Relaxed structures: HfZrMo

Films of HfZrMo with (100) faces were cut to different thicknesses. Each has the bulk's composition, and bare surfaces. The in-plane lattice was held at the bulk's, and all atoms relaxed.

HfZrMo (I4mm), relaxed in PBEsol:
{"group": "I4mm", "cell": {"a": 3.349, "c": 10.315}, "sites": [["Hf", "2a", 0, 0, 0.0011], ["Mo", "2a", 0, 0, 0.353], ["Zr", "2a", 0, 0, 0.7014]]}

HfZrMo (I4mm), relaxed in r2SCAN+SOC:
{"group": "I4mm", "cell": {"a": 3.39, "c": 10.456}, "sites": [["Hf", "2a", 0, 0, 0.9987], ["Mo", "2a", 0, 0, 0.3537], ["Zr", "2a", 0, 0, 0.7033]]}

The (100) surface of HfZrMo (I4mm), 5.0 Å film, relaxed in r2SCAN:
9
Lattice="10.475 0 0 0 3.3907 0 0 0 16.3483" pbc="T T F"
Zr 2.089 1.695 6.563
Hf 5.243 1.695 6.631
Mo 8.954 1.695 6.981
Hf 0.244 0 8.174
Mo 3.673 0 8.174
Zr 7.157 0 8.174
Mo 8.954 1.695 9.367
Hf 5.243 1.695 9.717
Zr 2.089 1.695 9.786

The (100) surface of HfZrMo (I4mm), 5.0 Å film, relaxed in PBEsol:
9
Lattice="10.3151 0 0 0 3.3488 0 0 0 16.3483" pbc="T T F"
Zr 2.041 1.674 6.575
Hf 5.181 1.674 6.642
Mo 8.815 1.674 6.966
Hf 0.237 0 8.174
Mo 3.613 0 8.174
Zr 7.056 0 8.174
Mo 8.815 1.674 9.383
Hf 5.181 1.674 9.706
Zr 2.041 1.674 9.773

The (100) surface of HfZrMo (I4mm), 5.0 Å film, relaxed in r2SCAN+SOC:
9
Lattice="10.4559 0 0 0 3.3903 0 0 0 16.3483" pbc="T T F"
Zr 2.083 1.695 6.56
Hf 5.233 1.695 6.632
Mo 8.94 1.695 6.98
Hf 0.245 0 8.174
Mo 3.665 0 8.174
Zr 7.145 0 8.174
Mo 8.94 1.695 9.369
Hf 5.233 1.695 9.716
Zr 2.083 1.695 9.788

The (100) surface of HfZrMo (I4mm), 6.7 Å film, relaxed in r2SCAN:
12
Lattice="10.475 0 0 0 3.3907 0 0 0 18.0224" pbc="T T F"
Zr 1.699 1.695 6.506
Hf 4.869 1.695 6.482
Mo 9.551 1.695 6.882
Zr 7.553 0 7.9
Mo 3.449 0 8.025
Hf 0.232 0 8.626
Hf 5.469 1.695 9.396
Mo 8.687 1.695 9.997
Zr 2.315 1.695 10.122
Mo 4.314 0 11.14
Zr 6.936 0 11.516
Hf 10.106 0 11.54

The (100) surface of HfZrMo (I4mm), 6.7 Å film, relaxed in PBEsol:
12
Lattice="10.3151 0 0 0 3.3488 0 0 0 18.0224" pbc="T T F"
Zr 1.678 1.674 6.497
Hf 4.787 1.674 6.517
Mo 9.405 1.674 6.888
Zr 7.423 0 7.887
Mo 3.387 0 8.074
Hf 0.255 0 8.616
Hf 5.412 1.674 9.407
Mo 8.545 1.674 9.949
Zr 2.265 1.674 10.135
Mo 4.247 0 11.135
Zr 6.836 0 11.526
Hf 9.945 0 11.505

The (100) surface of HfZrMo (I4mm), 6.7 Å film, relaxed in r2SCAN+SOC:
12
Lattice="10.4559 0 0 0 3.3903 0 0 0 18.0224" pbc="T T F"
Zr 1.706 1.695 6.51
Hf 4.885 1.695 6.486
Mo 9.52 1.695 6.874
Zr 7.523 0 7.9
Mo 3.448 0 8.025
Hf 0.222 0 8.615
Hf 5.45 1.695 9.407
Mo 8.675 1.695 9.997
Zr 2.295 1.695 10.122
Mo 4.292 0 11.149
Zr 6.934 0 11.512
Hf 10.113 0 11.537

The (100) surface of HfZrMo (I4mm), 8.4 Å film, relaxed in r2SCAN:
15
Lattice="10.475 0 0 0 3.3907 0 0 0 19.6966" pbc="T T F"
Zr 2.094 1.695 6.537
Hf 5.281 1.695 6.619
Mo 8.906 1.695 6.948
Mo 3.678 0 8.023
Hf 0.105 0 8.207
Zr 7.286 0 8.197
Zr 2.12 1.695 9.848
Hf 5.212 1.695 9.848
Mo 8.968 1.695 9.848
Hf 0.105 0 11.49
Zr 7.286 0 11.5
Mo 3.678 0 11.674
Mo 8.906 1.695 12.749
Hf 5.281 1.695 13.078
Zr 2.094 1.695 13.159

The (100) surface of HfZrMo (I4mm), 8.4 Å film, relaxed in PBEsol:
15
Lattice="10.3151 0 0 0 3.3488 0 0 0 19.6966" pbc="T T F"
Zr 2.05 1.674 6.549
Hf 5.205 1.674 6.623
Mo 8.779 1.674 6.905
Mo 3.615 0 8.035
Hf 0.104 0 8.208
Zr 7.178 0 8.197
Zr 2.075 1.674 9.848
Hf 5.158 1.674 9.848
Mo 8.821 1.674 9.848
Hf 0.104 0 11.489
Zr 7.178 0 11.5
Mo 3.615 0 11.662
Mo 8.779 1.674 12.791
Zr 2.05 1.674 13.147
Hf 5.205 1.674 13.073

The (100) surface of HfZrMo (I4mm), 8.4 Å film, relaxed in r2SCAN+SOC:
15
Lattice="10.4559 0 0 0 3.3903 0 0 0 19.6966" pbc="T T F"
Zr 2.086 1.695 6.533
Hf 5.269 1.695 6.62
Mo 8.897 1.695 6.941
Mo 3.666 0 8.025
Hf 0.106 0 8.207
Zr 7.274 0 8.195
Zr 2.116 1.695 9.848
Hf 5.206 1.695 9.848
Mo 8.951 1.695 9.848
Hf 0.106 0 11.49
Zr 7.274 0 11.501
Mo 3.666 0 11.672
Mo 8.897 1.695 12.755
Hf 5.269 1.695 13.076
Zr 2.086 1.695 13.164
